Relaxed structures: Cd3Hg3Be5ZnS12

Biaxial strain was applied to Cd3Hg3Be5ZnS12 in the (0001) plane. Positive strain is tensile. The atoms and the rest of the lattice relaxed, so that the only stress is the imposed one.

Cd3Hg3Be5ZnS12 (P31m), -1.5% biaxial strain in the (0001) plane, relaxed in r2SCAN (VASP):
{"group": "P31m", "cell": {"a": 6.458, "c": 13.087}, "sites": [["Be", "2b", "1/3", "2/3", 0.9829], ["Be", "3c", 0, 0.6611, 0.7702], ["Cd", "3c", 0, 0.3434, 0.2401], ["Hg", "1a", 0, 0, 0.533], ["Hg", "2b", "1/3", "2/3", 0.5305], ["S", "1a", 0, 0, 0.1575], ["S", "1a", 0, 0, 0.7231], ["S", "2b", "1/3", "2/3", 0.1407], ["S", "2b", "1/3", "2/3", 0.7193], ["S", "3c", 0, 0.3327, 0.4292], ["S", "3c", 0, 0.6451, 0.9293], ["Zn", "1a", 0, 0, 0.9838]]}

Cd3Hg3Be5ZnS12 (P31m), -1.5% biaxial strain in the (0001) plane, relaxed in PBE (VASP):
{"group": "P31m", "cell": {"a": 6.511, "c": 13.13}, "sites": [["Be", "2b", "1/3", "2/3", 0.9823], ["Be", "3c", 0, 0.3397, 0.7705], ["Cd", "3c", 0, 0.6564, 0.2392], ["Hg", "1a", 0, 0, 0.5329], ["Hg", "2b", "1/3", "2/3", 0.5301], ["S", "1a", 0, 0, 0.158], ["S", "1a", 0, 0, 0.7245], ["S", "2b", "1/3", "2/3", 0.1401], ["S", "2b", "1/3", "2/3", 0.7203], ["S", "3c", 0, 0.357, 0.9294], ["S", "3c", 0, 0.6673, 0.4294], ["Zn", "1a", 0, 0, 0.9833]]}

Cd3Hg3Be5ZnS12 (P31m), -3% biaxial strain in the (0001) plane, relaxed in r2SCAN (VASP):
{"group": "P31m", "cell": {"a": 6.359, "c": 13.199}, "sites": [["Be", "2b", "1/3", "2/3", 0.9822], ["Be", "3c", 0, 0.662, 0.7704], ["Cd", "3c", 0, 0.3459, 0.2413], ["Hg", "1a", 0, 0, 0.5346], ["Hg", "2b", "1/3", "2/3", 0.5325], ["S", "1a", 0, 0, 0.1577], ["S", "1a", 0, 0, 0.7226], ["S", "2b", "1/3", "2/3", 0.1385], ["S", "2b", "1/3", "2/3", 0.7191], ["S", "3c", 0, 0.333, 0.4283], ["S", "3c", 0, 0.6457, 0.9281], ["Zn", "1a", 0, 0, 0.9861]]}

Cd3Hg3Be5ZnS12 (P31m), -3% biaxial strain in the (0001) plane, relaxed in PBE (VASP):
{"group": "P31m", "cell": {"a": 6.412, "c": 13.242}, "sites": [["Be", "2b", "1/3", "2/3", 0.9818], ["Be", "3c", 0, 0.3388, 0.7707], ["Cd", "3c", 0, 0.6545, 0.2405], ["Hg", "1a", 0, 0, 0.5346], ["Hg", "2b", "1/3", "2/3", 0.5322], ["S", "1a", 0, 0, 0.1576], ["S", "1a", 0, 0, 0.7241], ["S", "2b", "1/3", "2/3", 0.1382], ["S", "2b", "1/3", "2/3", 0.7202], ["S", "3c", 0, 0.3567, 0.9283], ["S", "3c", 0, 0.6672, 0.4286], ["Zn", "1a", 0, 0, 0.9847]]}

Cd3Hg3Be5ZnS12 (P31m), -4.5% biaxial strain in the (0001) plane, relaxed in r2SCAN (VASP):
{"group": "P31m", "cell": {"a": 6.261, "c": 13.307}, "sites": [["Be", "2b", "1/3", "2/3", 0.9818], ["Be", "3c", 0, 0.3376, 0.7708], ["Cd", "3c", 0, 0.6521, 0.2425], ["Hg", "1a", 0, 0, 0.5364], ["Hg", "2b", "1/3", "2/3", 0.5343], ["S", "1a", 0, 0, 0.1573], ["S", "1a", 0, 0, 0.7223], ["S", "2b", "1/3", "2/3", 0.1366], ["S", "2b", "1/3", "2/3", 0.7189], ["S", "3c", 0, 0.3541, 0.927], ["S", "3c", 0, 0.6671, 0.4275], ["Zn", "1a", 0, 0, 0.9872]]}

Cd3Hg3Be5ZnS12 (P31m), -4.5% biaxial strain in the (0001) plane, relaxed in PBE (VASP):
{"group": "P31m", "cell": {"a": 6.312, "c": 13.354}, "sites": [["Be", "2b", "1/3", "2/3", 0.0188], ["Be", "3c", 0, 0.6619, 0.2291], ["Cd", "3c", 0, 0.3481, 0.7582], ["Hg", "1a", 0, 0, 0.4637], ["Hg", "2b", "1/3", "2/3", 0.4659], ["S", "1a", 0, 0, 0.2763], ["S", "1a", 0, 0, 0.8422], ["S", "2b", "1/3", "2/3", 0.28], ["S", "2b", "1/3", "2/3", 0.8639], ["S", "3c", 0, 0.3329, 0.5723], ["S", "3c", 0, 0.6439, 0.0728], ["Zn", "1a", 0, 0, 0.0132]]}

Cd3Hg3Be5ZnS12 (P31m), -4.5% biaxial strain in the (0001) plane, other dimensions held, relaxed in r2SCAN (VASP):
{"group": "P31m", "cell": {"a": 6.261, "c": 12.974}, "sites": [["Be", "2b", "1/3", "2/3", 0.9811], ["Be", "3c", 0, 0.3379, 0.7701], ["Cd", "3c", 0, 0.6525, 0.2418], ["Hg", "1a", 0, 0, 0.5366], ["Hg", "2b", "1/3", "2/3", 0.5336], ["S", "1a", 0, 0, 0.1572], ["S", "1a", 0, 0, 0.7241], ["S", "2b", "1/3", "2/3", 0.1371], ["S", "2b", "1/3", "2/3", 0.72], ["S", "3c", 0, 0.3549, 0.928], ["S", "3c", 0, 0.6679, 0.428], ["Zn", "1a", 0, 0, 0.9849]]}

Cd3Hg3Be5ZnS12 (P31m), -4.5% biaxial strain in the (0001) plane, other dimensions held, relaxed in PBE (VASP):
{"group": "P31m", "cell": {"a": 6.312, "c": 13.016}, "sites": [["Be", "2b", "1/3", "2/3", 0.0196], ["Be", "3c", 0, 0.6617, 0.2298], ["Cd", "3c", 0, 0.3476, 0.759], ["Hg", "1a", 0, 0, 0.4635], ["Hg", "2b", "1/3", "2/3", 0.4667], ["S", "1a", 0, 0, 0.2746], ["S", "1a", 0, 0, 0.8422], ["S", "2b", "1/3", "2/3", 0.279], ["S", "2b", "1/3", "2/3", 0.8633], ["S", "3c", 0, 0.3321, 0.5717], ["S", "3c", 0, 0.6432, 0.0718], ["Zn", "1a", 0, 0, 0.0155]]}
